Computed properties of TiNbS4 (Cmmm)

This crystal was built from TiNbO4 (Cmmm; itself made from NbO2 by substitution) by replacing O by S.

The DFT code relaxed the cell in PBEsol, with the DFT code's soft PAW datasets, plane waves to 420 eV, Gaussian smearing of 0.1 eV. A copy was also relaxed with the machine-learned potential MACE-MPA-0.

Computing times, on virtual CPUs of a shared Intel Xeon (Granite Rapids) server
Method | k-points | One run
PBEsol | 6×6×10 | 42 s on 1 CPU
MACE-MPA-0 | n/a | under 1 s on 1 CPU
One run is the wall time to compute the 6-atom cell from scratch, at fixed geometry with those k-points, plus any analysis of its bands, orbitals and charges, which differs between methods.

The density of states is a broadened average over interpolated bands, and can be 20% or more from the value at the Fermi level itself. The formation energy's elemental references include the S8 molecule.

The crystal is orthorhombic (Cmmm). Its primitive cell in extended XYZ format, in Å:
6
Lattice="4.1557 -4.2145 0 4.1557 4.2145 0 0 0 3.3197" pbc="T T T"
S 4.156 1.74 0
S 6.646 0 1.66
S 4.156 -1.74 0
S 1.666 0 1.66
Ti 0 0 0
Nb 4.156 0 1.66

Method | Formation energy (eV/atom) | Volume per atom (Å³) | Density of states at E_F (states/eV per atom) | Highest phonon at Γ (cm⁻¹)
PBEsol | −1.114 | 19.38 | 0.49 | 418
MACE-MPA-0 | −1.029 | 20.09 | n/a | 361

It has no band gap in PBEsol, and the states at the Fermi level are mainly Ti d, Nb d and S p.

A sample of this composition has been made, with a cell that fits P-3m1 (Hotje et al., 2005).

At 0 K, PBEsol finds it unstable against strain.